Relaxed structures: Zr2NbPd

Films of Zr2NbPd with (110) faces were cut to different thicknesses. Each has the bulk's composition, and bare surfaces. The in-plane lattice was held at the bulk's, and all atoms relaxed.

Zr2NbPd (P4/mmm), relaxed in PBEsol:
{"group": "P4/mmm", "cell": {"a": 3.34, "c": 6.713}, "sites": [["Nb", "1c", 0.5, 0.5, 0], ["Pd", "1d", 0.5, 0.5, 0.5], ["Zr", "2g", 0, 0, 0.2513]]}

The (110) surface of Zr2NbPd (P4/mmm), 4.7 Å film, relaxed in r2SCAN:
8
Lattice="6.8092 0 0 0 4.7637 0 0 0 15.3655" pbc="T T F"
Zr 1.785 2.382 6.39
Zr 5.024 2.382 6.39
Pd 3.405 0 6.792
Nb 0 0 6.931
Nb 0 2.382 8.435
Pd 3.405 2.382 8.574
Zr 1.785 0 8.975
Zr 5.024 0 8.975

The (110) surface of Zr2NbPd (P4/mmm), 4.7 Å film, relaxed in PBEsol:
8
Lattice="6.7133 0 0 0 4.7227 0 0 0 15.3655" pbc="T T F"
Zr 1.731 2.361 6.406
Zr 4.982 2.361 6.406
Pd 3.357 0 6.797
Nb 0 0 6.891
Nb 0 2.361 8.475
Pd 3.357 2.361 8.569
Zr 1.731 0 8.959
Zr 4.982 0 8.959

The (110) surface of Zr2NbPd (P4/mmm), 7.1 Å film, relaxed in r2SCAN:
12
Lattice="6.8092 0 0 0 4.7637 0 0 0 17.7309" pbc="T T F"
Zr 1.669 2.382 6.494
Zr 5.14 2.382 6.494
Nb 0 0 6.603
Pd 3.405 0 6.658
Zr 1.723 0 8.865
Zr 5.086 0 8.865
Nb 0 2.382 8.865
Pd 3.405 2.382 8.865
Nb 0 0 11.128
Pd 3.405 0 11.073
Zr 1.669 2.382 11.237
Zr 5.14 2.382 11.237

The (110) surface of Zr2NbPd (P4/mmm), 7.1 Å film, relaxed in PBEsol:
12
Lattice="6.7133 0 0 0 4.7227 0 0 0 17.7309" pbc="T T F"
Zr 1.651 2.361 6.516
Zr 5.062 2.361 6.516
Nb 0 0 6.614
Pd 3.357 0 6.668
Zr 1.698 0 8.865
Zr 5.015 0 8.865
Nb 0 2.361 8.865
Pd 3.357 2.361 8.865
Nb 0 0 11.117
Pd 3.357 0 11.063
Zr 1.651 2.361 11.215
Zr 5.062 2.361 11.215

The (110) surface of Zr2NbPd (P4/mmm), 9.5 Å film, relaxed in r2SCAN:
16
Lattice="6.8092 0 0 0 4.7637 0 0 0 20.0964" pbc="T T F"
Zr 1.691 2.382 6.416
Zr 5.118 2.382 6.416
Pd 3.405 0 6.673
Nb 0 0 6.8
Nb 0 2.382 8.723
Pd 3.405 2.382 8.656
Zr 1.779 0 8.921
Zr 5.03 0 8.921
Zr 1.779 2.382 11.175
Zr 5.03 2.382 11.175
Nb 0 0 11.374
Pd 3.405 0 11.441
Nb 0 2.382 13.297
Pd 3.405 2.382 13.423
Zr 1.691 0 13.68
Zr 5.118 0 13.68

The (110) surface of Zr2NbPd (P4/mmm), 9.5 Å film, relaxed in PBEsol:
16
Lattice="6.7133 0 0 0 4.7227 0 0 0 20.0964" pbc="T T F"
Zr 1.671 2.361 6.449
Zr 5.042 2.361 6.449
Pd 3.357 0 6.701
Nb 0 0 6.807
Nb 0 2.361 8.731
Pd 3.357 2.361 8.685
Zr 1.741 0 8.929
Zr 4.973 0 8.929
Zr 1.741 2.361 11.168
Zr 4.973 2.361 11.168
Nb 0 0 11.366
Pd 3.357 0 11.412
Nb 0 2.361 13.289
Pd 3.357 2.361 13.395
Zr 1.671 0 13.648
Zr 5.042 0 13.648
